Trigonal Ga2PCl from first principles

The starting structure is that of GaS (R-3m), with S replaced by equal parts of P and Cl in one ordered arrangement.

How was it computed?
rev-vdW-DF2: plane-wave DFT (VASP), gave the structure
G0W0@PBEsol: many-body GW (VASP), at the rev-vdW-DF2 geometry
rSCAN: meta-GGA DFT (GPAW), at the rev-vdW-DF2 geometry
PBE0@PBE: hybrid DFT (GPAW), at the rev-vdW-DF2 geometry

Computing times, on virtual CPUs of a shared server
Method | k-points | One run
rev-vdW-DF2 (VASP) | 8×8×8 | not given
rSCAN (GPAW) | 8×8×8 | 7.5 min on 2 CPUs
PBE0@PBE (GPAW) | 5×5×5 | 3.6 min on 2 CPUs
G0W0@PBEsol (VASP) | 4×4×4 | not given
One run is the wall time to compute the 4-atom cell from scratch, at fixed geometry with those k-points, plus any analysis of its bands, orbitals and charges, which differs between methods.

A machine-learned potential finds that this structure, once disturbed, distorts and gains at least 74 meV per atom. The G0W0@PBEsol gap is rough, as its k-mesh is coarse. The PBE0@PBE k-mesh misses a band edge, which was reached by a step of 0.17 eV along the rev-vdW-DF2 bands. The formation energy's elemental references include orthorhombic P.

Where are the atoms?
The crystal is trigonal (R3m). Its primitive cell in extended XYZ format, in Å:
4
Lattice="1.9455 3.3696 0 -1.9455 3.3696 0 0 -2.2464 7.7668" pbc="T T T"
P 0 4.493 2.102
Cl 0 0 5.263
Ga 0 4.493 6.627
Ga 0 0 1.542

What does the calculation predict?
Band gap (eV): rev-vdW-DF2 gives 1.64, G0W0@PBEsol gives 2.27, rSCAN gives 1.93, PBE0@PBE gives 2.96
Formation energy (eV/atom): rev-vdW-DF2 gives −0.385
Volume per atom (Å³): rev-vdW-DF2 gives 25.46

In rev-vdW-DF2 the gap is nearly direct.